Relaxed structures: V3Sb2

In V3Sb2, every V atom was replaced by Mo or Ta. Each began in the structure of V3Sb2, and the atoms and the lattice relaxed within its symmetry.

V3Sb2 (R-3m), relaxed in r2SCAN+rVV10 (VASP):
{"group": "R-3m", "cell": {"a": 5.478, "c": 20.373}, "sites": [["Sb", "6c", 0, 0, 0.1103], ["Sb", "6c", 0, 0, 0.3311], ["V", "18h", 0.0177, 0.5088, 0.1105]]}

V3Sb2 (R-3m), relaxed in PBEsol (CP2K):
{"group": "R-3m", "cell": {"a": 5.492, "c": 20.383}, "sites": [["Sb", "6c", 0, 0, 0.1105], ["Sb", "6c", 0, 0, 0.3304], ["V", "18h", 0.0217, 0.5109, 0.1108]]}

Mo3Sb2 (R-3m), relaxed in PBE (VASP):
{"group": "R-3m", "cell": {"a": 5.803, "c": 20.331}, "sites": [["Mo", "18h", 0.0184, 0.5092, 0.1129], ["Sb", "6c", 0, 0, 0.1058], ["Sb", "6c", 0, 0, 0.3315]]}

Mo3Sb2 (R-3m), relaxed in PBEsol (CP2K):
{"group": "R-3m", "cell": {"a": 5.775, "c": 20.225}, "sites": [["Mo", "18h", 0.0186, 0.5093, 0.1141], ["Sb", "6c", 0, 0, 0.1026], ["Sb", "6c", 0, 0, 0.3312]]}

Ta3Sb2 (R-3m), relaxed in PBE (VASP):
{"group": "R-3m", "cell": {"a": 5.862, "c": 21.665}, "sites": [["Sb", "6c", 0, 0, 0.1101], ["Sb", "6c", 0, 0, 0.3327], ["Ta", "18h", 0.008, 0.504, 0.1089]]}

Ta3Sb2 (R-3m), relaxed in r2SCAN+rVV10 (VASP):
{"group": "R-3m", "cell": {"a": 5.825, "c": 21.507}, "sites": [["Sb", "6c", 0, 0, 0.1097], ["Sb", "6c", 0, 0, 0.3328], ["Ta", "18h", 0.0075, 0.5038, 0.1088]]}

Ta3Sb2 (R-3m), relaxed in PBEsol (CP2K):
{"group": "R-3m", "cell": {"a": 5.823, "c": 21.558}, "sites": [["Sb", "6c", 0, 0, 0.1083], ["Sb", "6c", 0, 0, 0.3327], ["Ta", "18h", 0.008, 0.504, 0.1095]]}

Ta3Sb2 (R-3m), held on the lattice of V3Sb2, relaxed in PBE (VASP):
{"group": "R-3m", "cell": {"a": 5.518, "c": 20.51}, "sites": [["Sb", "6c", 0, 0, 0.0963], ["Sb", "6c", 0, 0, 0.3335], ["Ta", "18h", 0.0018, 0.5009, 0.1101]]}

Ta3Sb2 (R-3m), held on the lattice of V3Sb2, relaxed in PBEsol (CP2K):
{"group": "R-3m", "cell": {"a": 5.492, "c": 20.383}, "sites": [["Sb", "6c", 0, 0, 0.0919], ["Sb", "6c", 0, 0, 0.3336], ["Ta", "18h", 0.0014, 0.5007, 0.111]]}
